Cubic SrPtIn from first principles

The starting structure is a calculated one from the Alexandria database (agm002321358).

We optimised the atoms and lattice with plane-wave r2SCAN in our DFT code, keeping the symmetry. We then ran the hybrid HSE06 (our DFT code) on the result. For comparison we relaxed it with PBEsol (our DFT code) and the machine-learned potential PET-OMat-S.

Computing times, on virtual CPUs of a shared AMD EPYC server
Method | k-points | One run
r2SCAN (our DFT code) | 5×5×5 | 78 s on 1 CPU
r2SCAN (VASP) | 5×5×5 | not given
PBEsol (our DFT code) | 5×5×5 | 46 s on 1 CPU
r2SCAN+SOC (our DFT code) | 5×5×5 | 2.3 min on 2 CPUs
HSE06 (our DFT code) | 5×5×5 | 2 min on 8 CPUs
HISS (our DFT code) | 5×5×5 | 3 min on 8 CPUs
PET-OMat-S | n/a | under 1 s on 1 CPU
One run is the wall time to compute the 12-atom cell from scratch, at fixed geometry with those k-points, plus any analysis of its bands, orbitals and charges, which differs between methods.

HSE06 tends to make a metal's bands too wide and its moments too large, so a GGA is often nearer to measurement. The density of states is a broadened average over interpolated bands, and can be 20% or more from the value at the Fermi level itself.

Property | r2SCAN | HSE06 | PBEsol | PET-OMat-S
Formation energy (eV/atom) | −0.800 | n/a | −0.640 | −0.694
Volume per atom (Å³) | 28.99 | n/a | 28.29 | 29.58
Bulk modulus (GPa) | n/a | n/a | 52 | 47
Density of states within 0.4 eV of E_F (states/eV per atom) | 0.47 | 0.41 | 0.50 | n/a
Shear modulus (GPa) | n/a | n/a | 13 | 13
Debye temperature from elasticity (K) | n/a | n/a | 142 | 141
Highest phonon at Γ (cm⁻¹) | n/a | n/a | 183 | 174

It has no band gap in r2SCAN. It has none in HSE06 or HISS either.

At 0 K, PBEsol finds no imaginary vibration at the zone centre.

The crystal is cubic (P213). Its primitive cell in POSCAR format:
SrPtIn
1.0
7.0328 0 0
0 7.0328 0
0 0 7.0328
Sr In Pt
4 4 4
Direct
0.0698 0.0698 0.0698
0.4302 0.9302 0.5698
0.5698 0.4302 0.9302
0.9302 0.5698 0.4302
0.4198 0.4198 0.4198
0.0802 0.5802 0.9198
0.9198 0.0802 0.5802
0.5802 0.9198 0.0802
0.8048 0.8048 0.8048
0.6952 0.1952 0.3048
0.3048 0.6952 0.1952
0.1952 0.3048 0.6952